Relaxed structures from a DFT study of Sn on In's site in ZnInGaO4 (R3m)

They can include metastable forms and reference structures, such as a clean host or a free molecule. Learned potentials proposed many of the starting structures, and made any amorphous part.

A periodic cell (Ga9In8O36SnZn9, charge +1), relaxed in r2SCAN:
63
Lattice="-4.966 -8.6013 0 4.966 -8.6013 0 -1.6553 -4.7785 8.5883" pbc="T T T"
Zn 0.006 -11.476 0.013
O 0.009 -15.283 0.528
O -1.656 -12.429 0.548
O -3.303 -9.563 0.539
O 0.004 -9.557 0.548
O 3.307 -9.57 0.529
O 1.664 -12.431 0.565
O -1.659 -6.689 0.561
O 1.66 -6.695 0.554
O -0.003 -3.822 0.561
O 0.001 -17.202 2.464
Ga 0.003 -15.299 2.493
O -1.639 -14.342 2.527
O 1.645 -14.342 2.543
Ga -1.65 -12.424 2.517
Ga 1.656 -12.423 2.528
O -3.305 -11.458 2.533
O 0.003 -11.47 2.501
O 3.312 -11.455 2.54
Ga -3.314 -9.554 2.495
Ga 0.003 -9.561 2.517
Ga 3.319 -9.554 2.494
O -1.66 -8.609 2.532
O 1.669 -8.611 2.53
Ga -1.657 -6.692 2.532
Ga 1.662 -6.693 2.525
O 0.003 -5.735 2.529
Ga 0.002 -3.818 2.532
O -1.573 -18.11 4.492
O -0.001 -15.386 4.491
O -3.295 -15.299 4.491
O -4.963 -12.41 4.496
O -1.648 -12.423 4.472
O 1.652 -12.421 4.478
O 0.001 -9.563 4.473
O -3.389 -9.511 4.489
O -1.664 -6.698 4.496
Sn 0.001 -17.201 5.543
In -1.661 -14.325 5.537
In 1.66 -14.325 5.536
In -3.3 -11.476 5.535
In -0.001 -11.466 5.547
In 3.304 -11.476 5.538
In -1.643 -8.604 5.536
In 1.644 -8.601 5.536
In 0.003 -5.734 5.549
O -1.575 -16.292 6.597
O -3.309 -13.375 6.609
O -0.003 -13.396 6.587
O -1.673 -10.502 6.6
O 1.669 -10.5 6.588
O -4.964 -10.418 6.588
O -3.391 -7.692 6.589
O -0.002 -7.647 6.608
O -1.657 -4.776 6.605
Zn -3.306 -13.379 8.578
Zn 0 -13.383 8.563
Zn -4.957 -10.507 8.585
Zn -1.654 -10.515 8.583
Zn 1.655 -10.515 8.564
Zn -3.313 -7.659 8.586
Zn 0 -7.652 8.577
Zn -1.651 -4.782 8.573

A periodic cell (Ga25In24O100SnZn25, charge +1), relaxed in r2SCAN:
175
Lattice="-8.2766 -4.7785 8.5883 0 9.557 8.5883 -8.2766 4.7785 -8.5883" pbc="T T T"
Ga -9.921 3.828 -6.102
Ga -6.628 3.827 -6.101
O -8.275 4.778 -6.12
Ga -8.275 6.679 -6.102
O -9.846 3.87 -4.103
O -6.703 3.87 -4.104
O -8.274 6.593 -4.103
In -13.243 1.91 -3.052
In -3.308 1.91 -3.051
In -8.275 10.514 -3.051
In -9.937 1.904 -3.047
In -6.613 1.904 -3.047
In -11.593 4.776 -3.046
Sn -8.275 4.778 -3.048
In -4.956 4.776 -3.047
In -9.933 7.653 -3.046
In -6.617 7.654 -3.047
O -11.566 2.878 -1.993
O -4.984 2.878 -1.994
O -8.275 2.967 -1.995
O -9.841 5.682 -1.994
O -6.707 5.684 -1.995
O -8.275 8.578 -1.993
Zn -11.59 2.865 -0.014
Zn -8.275 2.872 0.008
Zn -4.961 2.865 -0.014
Zn -9.927 5.731 0.011
Zn -6.624 5.731 0.009
Zn -8.275 8.606 -0.014
O -9.93 1.916 0.547
O -6.621 1.916 0.548
O -11.583 4.777 0.546
O -4.969 4.777 0.547
O -9.928 7.643 0.546
O -6.624 7.643 0.547
O -13.246 1.91 0.554
O -3.306 1.909 0.555
O -8.275 4.778 0.559
O -8.276 10.517 0.554
Ga -11.588 -0.957 2.521
Ga -8.275 -0.955 2.523
Ga -4.962 -0.957 2.521
O -13.257 -0.008 2.525
O -9.934 0.001 2.504
O -6.615 0.001 2.505
O -3.292 -0.008 2.526
Ga -13.248 1.907 2.524
Ga -9.933 1.911 2.526
Ga -6.617 1.91 2.527
Ga -3.302 1.907 2.525
O -14.911 2.856 2.526
O -11.595 2.861 2.512
O -8.275 2.864 2.506
O -4.955 2.861 2.512
O -1.639 2.856 2.525
Ga -14.899 4.777 2.521
Ga -11.588 4.776 2.526
Ga -8.275 4.778 2.533
Ga -4.963 4.776 2.527
Ga -1.652 4.776 2.521
O -13.242 5.729 2.504
O -9.931 5.734 2.502
O -6.618 5.734 2.506
O -3.308 5.729 2.505
Ga -13.24 7.645 2.522
Ga -9.93 7.648 2.526
Ga -6.621 7.648 2.526
Ga -3.31 7.645 2.523
O -11.582 8.604 2.504
O -8.275 8.611 2.512
O -4.968 8.603 2.504
Ga -11.586 10.515 2.521
Ga -8.275 10.52 2.524
Ga -4.965 10.515 2.521
O -9.929 11.485 2.525
O -6.622 11.485 2.526
O -11.597 -0.954 4.472
O -8.275 -0.951 4.473
O -4.953 -0.954 4.472
O -13.261 1.9 4.487
O -9.935 1.911 4.478
O -6.615 1.911 4.479
O -3.289 1.899 4.488
O -14.901 4.768 4.472
O -11.589 4.775 4.478
O -8.276 4.778 4.479
O -4.962 4.774 4.479
O -1.65 4.767 4.472
O -13.237 7.643 4.472
O -9.929 7.649 4.478
O -6.622 7.649 4.478
O -3.314 7.643 4.473
O -11.579 10.521 4.472
O -8.276 10.535 4.488
O -4.972 10.521 4.472
In -8.275 -2.865 5.535
In -9.931 0.001 5.546
In -6.618 0.001 5.546
In -13.241 5.733 5.546
In -3.31 5.732 5.546
In -14.895 8.6 5.535
In -11.585 8.601 5.546
In -4.966 8.601 5.546
In -1.656 8.6 5.535
In -11.584 2.868 5.553
In -8.276 2.867 5.552
In -4.966 2.867 5.554
In -9.931 5.734 5.552
In -6.62 5.734 5.553
In -8.276 8.598 5.553
O -9.937 -1.911 6.597
O -6.613 -1.911 6.597
O -11.603 0.953 6.611
O -8.275 0.952 6.608
O -4.947 0.952 6.611
O -13.252 3.81 6.611
O -9.933 3.822 6.61
O -6.618 3.821 6.61
O -3.298 3.809 6.611
O -14.9 6.684 6.597
O -11.589 6.691 6.608
O -8.276 6.692 6.61
O -4.962 6.691 6.608
O -1.651 6.684 6.597
O -13.238 9.562 6.597
O -9.925 9.572 6.61
O -6.626 9.572 6.611
O -3.313 9.562 6.597
Zn -9.933 -1.911 8.563
Zn -6.618 -1.91 8.563
Zn -11.582 0.957 8.583
Zn -8.276 0.954 8.577
Zn -4.969 0.957 8.582
Zn -13.239 3.826 8.582
Zn -9.93 3.824 8.579
Zn -6.623 3.824 8.579
Zn -3.313 3.826 8.582
Zn -14.898 6.688 8.563
Zn -11.588 6.691 8.577
Zn -8.276 6.688 8.579
Zn -4.964 6.691 8.577
Zn -1.654 6.688 8.563
Zn -13.24 9.559 8.563
Zn -9.932 9.553 8.582
Zn -6.619 9.553 8.582
Zn -3.312 9.559 8.563
O -8.276 -2.866 9.118
O -9.931 -0.008 9.143
O -6.621 -0.008 9.143
O -11.588 2.867 9.142
O -8.276 2.864 9.141
O -4.965 2.867 9.142
O -13.249 5.739 9.143
O -9.934 5.736 9.141
O -6.618 5.736 9.141
O -3.303 5.738 9.143
O -14.896 8.601 9.119
O -11.594 8.606 9.143
O -8.276 8.603 9.142
O -4.958 8.606 9.143
O -1.655 8.601 9.118
O -8.275 0.952 11.093
Ga -8.276 2.867 11.108
O -9.932 3.821 11.093
O -6.618 3.821 11.092
Ga -9.931 5.734 11.108
Ga -6.62 5.734 11.108
O -11.588 6.691 11.093
O -8.275 6.691 11.093
O -4.962 6.691 11.093
O -8.275 2.864 13.057
O -9.933 5.735 13.057
O -6.618 5.735 13.057
O -8.275 4.778 15.177
Zn -8.276 4.779 17.137

A periodic cell (Ga9In8O36SnZn9, charge +1), relaxed in HSE06:
63
Lattice="-4.966 -8.6013 0 4.966 -8.6013 0 -1.6553 -4.7785 8.5883" pbc="T T T"
Zn 0.008 -11.474 0.011
O 0.006 -15.282 0.532
O -3.305 -9.561 0.542
O 3.305 -9.567 0.532
O -1.656 -12.426 0.554
O 1.663 -12.429 0.573
O 0.002 -9.556 0.554
O -1.661 -6.687 0.565
O 1.657 -6.692 0.559
O -0.005 -3.82 0.565
O 0.002 -17.203 2.468
Ga 0.003 -15.3 2.493
O -1.638 -14.343 2.535
O 1.646 -14.344 2.546
Ga -1.65 -12.425 2.519
Ga 1.657 -12.425 2.532
O -3.305 -11.458 2.538
O 0.004 -11.47 2.506
O 3.314 -11.455 2.544
Ga -3.314 -9.554 2.495
Ga 0.004 -9.561 2.519
Ga 3.321 -9.554 2.493
O -1.66 -8.611 2.538
O 1.671 -8.612 2.537
Ga -1.656 -6.694 2.533
Ga 1.664 -6.695 2.528
O 0.005 -5.737 2.538
Ga 0.004 -3.819 2.533
O -1.567 -18.109 4.496
O 0.001 -15.392 4.496
O -3.294 -15.3 4.497
O -4.963 -12.411 4.498
O -1.649 -12.424 4.476
O 1.655 -12.423 4.481
O 0.003 -9.562 4.476
O -3.394 -9.509 4.493
O -1.664 -6.699 4.499
Sn 0 -17.202 5.541
In -1.657 -14.329 5.536
In 1.658 -14.329 5.534
In -3.302 -11.474 5.532
In -0.001 -11.467 5.541
In 3.307 -11.473 5.535
In -1.645 -8.605 5.533
In 1.649 -8.602 5.535
In 0.002 -5.735 5.549
O -1.569 -16.296 6.585
O -3.307 -13.375 6.596
O -0.001 -13.394 6.577
O -1.672 -10.502 6.586
O 1.668 -10.502 6.577
O -4.964 -10.411 6.578
O -3.397 -7.696 6.578
O -0.001 -7.649 6.596
O -1.659 -4.775 6.593
Zn -3.308 -13.377 8.575
Zn -0.003 -13.379 8.562
Zn -4.96 -10.504 8.584
Zn -1.657 -10.512 8.579
Zn 1.653 -10.511 8.563
Zn -3.316 -7.656 8.585
Zn -0.002 -7.65 8.574
Zn -1.654 -4.78 8.57

A periodic cell (Ga9In8O36SnZn9, net moment 1 μB), relaxed in HSE06:
63
Lattice="-4.966 -8.6013 0 4.966 -8.6013 0 -1.6553 -4.7785 8.5883" pbc="T T T"
Zn 0.008 -11.48 0.013
O 0.009 -15.286 0.532
O -3.3 -9.568 0.54
O 3.306 -9.574 0.532
O -1.655 -12.433 0.553
O 1.667 -12.437 0.57
O 0.004 -9.56 0.554
O -1.66 -6.694 0.565
O 1.66 -6.699 0.558
O -0.002 -3.825 0.564
O 0.003 -17.208 2.462
Ga 0.005 -15.304 2.495
O -1.638 -14.347 2.531
Ga -1.648 -12.43 2.521
Ga 1.658 -12.43 2.533
O -3.304 -11.464 2.538
O 0.005 -11.475 2.501
O 3.314 -11.461 2.544
Ga -3.312 -9.56 2.495
Ga 0.005 -9.566 2.522
Ga 3.321 -9.56 2.495
O -1.659 -8.615 2.539
O 1.67 -8.616 2.536
Ga -1.655 -6.698 2.535
Ga 1.664 -6.699 2.528
O 0.005 -5.741 2.528
Ga 0.004 -3.825 2.534
O 1.647 -14.347 2.552
O -1.568 -18.116 4.494
O 0.001 -15.394 4.493
O -3.295 -15.303 4.494
O -4.962 -12.418 4.497
O -1.644 -12.428 4.476
O 1.654 -12.426 4.482
O 0.004 -9.571 4.477
O -3.389 -9.516 4.491
O -1.66 -6.703 4.499
In -1.658 -14.332 5.542
In 1.663 -14.332 5.539
In -3.299 -11.484 5.537
In 3.308 -11.483 5.54
In -1.639 -8.609 5.54
In 1.648 -8.606 5.54
Sn 0.002 -17.207 5.551
In 0.002 -11.473 5.554
In 0.005 -5.739 5.556
O -1.573 -16.299 6.592
O -3.306 -13.381 6.601
O 0.002 -13.402 6.581
O -1.67 -10.509 6.592
O 1.673 -10.507 6.582
O -4.961 -10.426 6.582
O -3.386 -7.698 6.582
O 0.002 -7.653 6.6
O -1.655 -4.782 6.6
Zn -3.306 -13.383 8.574
Zn -0.001 -13.386 8.561
Zn -4.958 -10.512 8.579
Zn -1.655 -10.518 8.581
Zn 1.655 -10.517 8.564
Zn -3.312 -7.661 8.583
Zn 0.001 -7.656 8.573
Zn -1.652 -4.786 8.574

A periodic cell (Ga9In8O36SnZn9, charge +1), relaxed in DD-RSH-CAM:
63
Lattice="-4.966 -8.6013 0 4.966 -8.6013 0 -1.6553 -4.7785 8.5883" pbc="T T T"
Zn 0.01 -11.475 0.014
O 0.007 -15.282 0.544
O 3.306 -9.567 0.543
O -1.655 -12.425 0.565
O 1.664 -12.43 0.585
O -3.304 -9.561 0.552
O 0.001 -9.557 0.565
O -1.661 -6.687 0.574
O 1.657 -6.691 0.569
O -0.005 -3.819 0.574
O 0.002 -17.203 2.47
Ga 0.003 -15.301 2.497
O -1.638 -14.343 2.537
O 1.647 -14.344 2.547
Ga -1.649 -12.425 2.523
Ga 1.657 -12.425 2.535
O -3.304 -11.458 2.539
O 0.004 -11.47 2.509
O 3.315 -11.456 2.546
Ga -3.315 -9.554 2.497
Ga 0.004 -9.561 2.523
Ga 3.321 -9.554 2.496
O -1.661 -8.611 2.538
O 1.671 -8.612 2.539
Ga -1.656 -6.694 2.534
Ga 1.665 -6.695 2.53
O 0.006 -5.737 2.538
Ga 0.004 -3.82 2.534
O -1.558 -18.104 4.494
O 0.001 -15.403 4.495
O -3.294 -15.3 4.496
O -4.963 -12.411 4.495
O -1.653 -12.425 4.476
O 1.658 -12.425 4.482
O 0.002 -9.56 4.476
O -3.403 -9.503 4.492
O -1.665 -6.699 4.495
Sn -0.001 -17.202 5.542
In -1.653 -14.332 5.533
In 1.656 -14.333 5.531
In -3.306 -11.471 5.529
In 0 -11.468 5.535
In 3.31 -11.469 5.532
In -1.65 -8.603 5.53
In 1.654 -8.604 5.532
In 0 -5.734 5.545
O -1.562 -16.299 6.571
O -3.305 -13.375 6.582
O -0.001 -13.394 6.566
O -1.672 -10.502 6.572
O 1.668 -10.503 6.566
O -4.964 -10.402 6.564
O -3.405 -7.701 6.564
O 0 -7.651 6.582
O -1.662 -4.773 6.58
Zn -3.308 -13.377 8.576
Zn -0.003 -13.381 8.567
Zn -4.961 -10.502 8.586
Zn -1.658 -10.512 8.581
Zn 1.654 -10.51 8.567
Zn -3.317 -7.656 8.587
Zn -0.001 -7.649 8.576
Zn -1.654 -4.779 8.573

A periodic cell (Ga9In8O36SnZn9, net moment 1 μB), relaxed in DD-RSH-CAM:
63
Lattice="-4.966 -8.6013 0 4.966 -8.6013 0 -1.6553 -4.7785 8.5883" pbc="T T T"
Zn 0.01 -11.48 0.018
O 0.01 -15.286 0.544
O 3.306 -9.574 0.545
O -1.654 -12.433 0.566
O 1.668 -12.437 0.583
O -3.3 -9.568 0.553
O 0.005 -9.56 0.567
O -1.66 -6.694 0.578
O 1.661 -6.699 0.57
O -0.002 -3.825 0.576
O 0.003 -17.208 2.462
Ga 0.004 -15.305 2.5
O -1.638 -14.347 2.53
Ga -1.648 -12.429 2.527
Ga 1.657 -12.43 2.538
O -3.304 -11.463 2.536
O 0.005 -11.475 2.501
O 3.314 -11.46 2.542
Ga -3.313 -9.559 2.501
Ga 0.005 -9.567 2.528
Ga 3.321 -9.559 2.501
O -1.66 -8.615 2.537
O 1.671 -8.616 2.534
Ga -1.655 -6.698 2.541
Ga 1.664 -6.699 2.533
O 0.005 -5.741 2.527
Ga 0.004 -3.825 2.54
O 1.647 -14.348 2.55
O -1.564 -18.114 4.496
O 0.001 -15.4 4.495
O -3.294 -15.304 4.494
O -4.963 -12.417 4.498
O -1.645 -12.428 4.477
O 1.655 -12.427 4.483
O 0.004 -9.571 4.478
O -3.394 -9.513 4.494
O -1.662 -6.703 4.5
Sn 0.002 -17.207 5.541
In -1.659 -14.332 5.532
In 1.664 -14.332 5.53
In -3.299 -11.486 5.528
In 0.003 -11.474 5.543
In 3.308 -11.485 5.531
In -1.638 -8.608 5.531
In 1.647 -8.605 5.53
In 0.005 -5.74 5.547
O -1.566 -16.303 6.578
O -3.306 -13.382 6.591
O 0.001 -13.403 6.568
O -1.671 -10.509 6.579
O 1.674 -10.507 6.569
O -4.961 -10.419 6.569
O -3.393 -7.703 6.567
O 0.002 -7.653 6.59
O -1.654 -4.783 6.59
Zn -3.305 -13.383 8.578
Zn 0 -13.386 8.564
Zn -4.958 -10.51 8.582
Zn -1.655 -10.518 8.583
Zn 1.656 -10.517 8.566
Zn -3.313 -7.661 8.586
Zn 0.001 -7.656 8.576
Zn -1.652 -4.786 8.579
